Computed properties of TaW3Se6Te2 (Pm)

TaW3Se6Te2 was built from NbW3Se6Te2 (Pm; itself made from WSe2 by substitution) by replacing Nb by Ta.

Structure relaxed by PBE+D3(BJ) in the program VASP.

Computing times, on virtual CPUs of a shared server
Method | k-points | One run
PBE+D3(BJ) (VASP) | 5×9×2 | not given
r2SCAN (GPAW) | 5×9×2 | 3.9 min on 8 CPUs
One run is the wall time to compute the 12-atom cell from scratch, at fixed geometry with those k-points, plus any analysis of its bands, orbitals and charges, which differs between methods.

The density of states is a broadened average over interpolated bands, and can be 20% or more from the value at the Fermi level itself. The orbitals' densities at the program's own Fermi level add up to more than the PBE+D3(BJ) density of states. Two such values in three are over 10% too low, and some by half.

Formation energy (eV/atom): PBE+D3(BJ) gives −0.480
Volume per atom (Å³): PBE+D3(BJ) gives 21.30
Density of states within 0.4 eV of E_F (states/eV per atom): PBE+D3(BJ) gives 0.28

It has no band gap in PBE+D3(BJ), and the states at the Fermi level are mainly W d and Ta d.

The crystal is monoclinic (Pm). Its primitive cell in POSCAR format:
TaW3Se6Te2
1.0
0 -0.0804 5.8342
-3.3707 0 0
0 -12.9989 0.0076
Se Ta Te W
6 1 2 3
Direct
0.3212 0 0.8687
0.174 0.5 0.3845
0.3272 0 0.6129
0.669 0 0.3898
0.8299 0.5 0.616
0.6771 0 0.1286
0.8357 0.5 0.2595
0.1837 0.5 0.1129
0.819 0.5 0.8863
0.162 0.5 0.7413
0.3472 0 0.259
0.6539 0 0.7406